Relaxed structures: ScB2

Films of ScB2 with (10-11) faces were cut to different thicknesses. Each has the bulk's composition, and bare surfaces. The in-plane lattice was held at the bulk's, and all atoms relaxed.

The (10-11) surface of ScB2 (P6/mmm), 4.3 Å film, relaxed in r2SCAN:
6
Lattice="3.1422 0 0 -1.5711 4.4545 0 0 0 15.8486" pbc="T T F"
Sc 1.571 1.658 6.72
B 0 3.535 6.718
B 1.571 4.099 7.19
B 0 0.935 8.659
B 1.571 1.498 9.131
Sc 0 3.376 9.129

The (10-11) surface of ScB2 (P6/mmm), 4.3 Å film, relaxed in PBEsol:
6
Lattice="3.1259 0 0 -1.563 4.4124 0 0 0 15.8486" pbc="T T F"
Sc 1.563 1.636 6.737
B 0 3.503 6.734
B 1.563 4.057 7.203
B 0 0.929 8.645
B 1.563 1.483 9.115
Sc 0 3.35 9.111

The (10-11) surface of ScB2 (P6/mmm), 8.5 Å film, relaxed in r2SCAN:
12
Lattice="3.1422 0 0 -1.5711 4.4545 0 0 0 20.1216" pbc="T T F"
B 0 3.585 6.693
Sc 1.571 1.697 6.76
B 1.571 4.165 7.176
B 0 0.899 8.608
Sc 0 3.365 9.038
B 1.571 1.416 9.325
B 1.571 2.519 10.797
Sc 0 0.57 11.084
B 0 3.036 11.514
B 0 4.224 12.945
B 0 0.35 13.429
Sc 1.571 2.238 13.362

The (10-11) surface of ScB2 (P6/mmm), 8.5 Å film, relaxed in PBEsol:
12
Lattice="3.1259 0 0 -1.563 4.4124 0 0 0 20.1216" pbc="T T F"
B 0 3.543 6.726
Sc 1.563 1.665 6.798
B 1.563 4.115 7.203
B 0 0.888 8.615
Sc 0 3.33 9.047
B 1.563 1.405 9.33
B 1.563 2.493 10.792
Sc 0 0.568 11.074
B 0 3.01 11.507
B 0 4.195 12.919
Sc 1.563 2.233 13.324
B 0 0.355 13.396

The (10-11) surface of ScB2 (P6/mmm), 12.8 Å film, relaxed in r2SCAN:
18
Lattice="3.1422 0 0 -1.5711 4.4545 0 0 0 24.3946" pbc="T T F"
B 0 3.633 6.679
Sc 1.571 1.721 6.76
B 1.571 4.197 7.153
B 0 0.921 8.602
Sc 0 3.388 9.009
B 1.571 1.446 9.315
B 1.571 2.545 10.767
Sc 0 0.59 11.103
B 0 3.09 11.484
B 0 4.201 12.911
Sc 1.571 2.246 13.291
B 0 0.291 13.628
B 0 1.391 15.08
Sc 0 3.903 15.386
B 1.571 1.915 15.792
B 1.571 3.093 17.242
Sc 0 1.115 17.635
B 0 3.658 17.715

The (10-11) surface of ScB2 (P6/mmm), 12.8 Å film, relaxed in PBEsol:
18
Lattice="3.1259 0 0 -1.563 4.4124 0 0 0 24.3946" pbc="T T F"
B 0 3.578 6.728
Sc 1.563 1.677 6.812
B 1.563 4.134 7.195
B 0 0.895 8.627
Sc 0 3.338 9.034
B 1.563 1.419 9.336
B 1.563 2.511 10.779
Sc 0 0.579 11.113
B 0 3.055 11.491
B 0 4.167 12.904
Sc 1.563 2.231 13.282
B 0 0.298 13.616
B 0 1.391 15.059
Sc 0 3.884 15.361
B 1.563 1.914 15.768
B 1.563 3.087 17.199
Sc 0 1.132 17.583
B 0 3.644 17.667

The (10-11) surface of ScB2 (P6/mmm), 17.1 Å film, relaxed in r2SCAN:
24
Lattice="3.1422 0 0 -1.5711 4.4545 0 0 0 28.6675" pbc="T T F"
Sc 1.571 1.736 6.739
B 0 3.648 6.66
B 1.571 4.213 7.134
B 0 0.937 8.583
Sc 0 3.402 8.989
B 1.571 1.46 9.295
B 1.571 2.559 10.75
Sc 0 0.609 11.089
B 0 3.106 11.466
B 0 4.215 12.901
Sc 1.571 2.268 13.259
B 0 0.315 13.617
B 0 1.423 15.05
Sc 0 3.924 15.408
B 1.571 1.977 15.766
B 1.571 3.087 17.201
Sc 0 1.129 17.579
B 0 3.633 17.917
B 1.571 0.278 19.373
Sc 1.571 2.79 19.678
B 0 0.801 20.085
B 0 1.979 21.533
Sc 1.571 0.001 21.929
B 1.571 2.544 22.007

The (10-11) surface of ScB2 (P6/mmm), 17.1 Å film, relaxed in PBEsol:
24
Lattice="3.1259 0 0 -1.563 4.4124 0 0 0 28.6675" pbc="T T F"
B 0 3.578 6.726
Sc 1.563 1.679 6.805
B 1.563 4.136 7.194
B 0 0.898 8.624
Sc 0 3.34 9.031
B 1.563 1.42 9.333
B 1.563 2.513 10.777
Sc 0 0.584 11.115
B 0 3.059 11.49
B 0 4.166 12.91
Sc 1.563 2.24 13.268
B 0 0.308 13.623
B 0 1.413 15.045
Sc 0 3.894 15.4
B 1.563 1.967 15.757
B 1.563 3.075 17.178
Sc 0 1.137 17.553
B 0 3.621 17.89
B 1.563 0.301 19.335
Sc 1.563 2.794 19.636
B 0 0.823 20.044
B 0 1.998 21.474
Sc 1.563 0.043 21.862
B 1.563 2.556 21.942
